CsRbNbVN4 (F-43m)

CsRbNbVN4 was derived from RbVN2 (I-42d) by replacing 50% of the Rb by Cs in an ordered pattern, then replacing 50% of the V by Nb in an ordered pattern.

Structure relaxed by HSE06 in the program VASP. Relaxed separately: r2SCAN (VASP) and the machine-learned potential PET-OMAD-S.

Computing times, on virtual CPUs of a shared Intel Xeon server
Method | k-points | One run
HSE06 (VASP) | 2×2×2 | not given
r2SCAN (VASP) | 6×6×6 | not given
rSCAN (GPAW) | 6×6×6 | 9.8 min on 2 CPUs
HSEsol (VASP) | 3×3×3 | not given
PET-OMAD-S | n/a | under 1 s on 1 CPU
One run is the wall time to compute the 8-atom cell from scratch, at fixed geometry with those k-points, plus any analysis of its bands, orbitals and charges, which differs between methods. Semilocal runs correct the energies, forces and stresses of HSE06 (VASP) and HSEsol (VASP) for a coarse k-mesh, and a single run's time leaves them out.

A machine-learned potential finds that this structure, once disturbed, distorts and gains at least 8 meV per atom. The HSE06 k-mesh is coarse, which can put its gap about 0.1 eV off.

data_CsRbNbVN4
_symmetry_space_group_name_H-M 'F-43m'
_symmetry_Int_Tables_number 216
_cell_length_a 8.537
_cell_length_b 8.537
_cell_length_c 8.537
_cell_angle_alpha 90
_cell_angle_beta 90
_cell_angle_gamma 90
loop_
_atom_site_label
_atom_site_fract_x
_atom_site_fract_y
_atom_site_fract_z
N1 0.1206 0.1206 0.6206
Nb1 0.25 0.25 0.75
V1 0 0 0.5
Cs1 0.25 0.25 0.25
Rb1 0 0 0

At 0 K, PBEsol in the program Quantum ESPRESSO finds it unstable, with imaginary vibration at the zone centre (down to 109i cm⁻¹).

Band gap (eV): HSE06 gives 1.83, r2SCAN gives 1.29
Formation energy (eV/atom): HSE06 gives −0.862, r2SCAN gives −1.002, PET-OMAD-S gives −0.881
Volume per atom (Å³): HSE06 gives 19.44, r2SCAN gives 19.73, PET-OMAD-S gives 19.54
Bulk modulus (GPa): HSE06 gives 112, r2SCAN gives 109, PET-OMAD-S gives 104
Harmonic-mean electron mass (m_e): r2SCAN gives 0.335
Shear modulus (GPa): HSE06 gives 39, r2SCAN gives 38, PET-OMAD-S gives 30

In HSE06 the gap is nearly direct; the valence edge is mainly N p; the conduction edge is mainly V d and Nb d.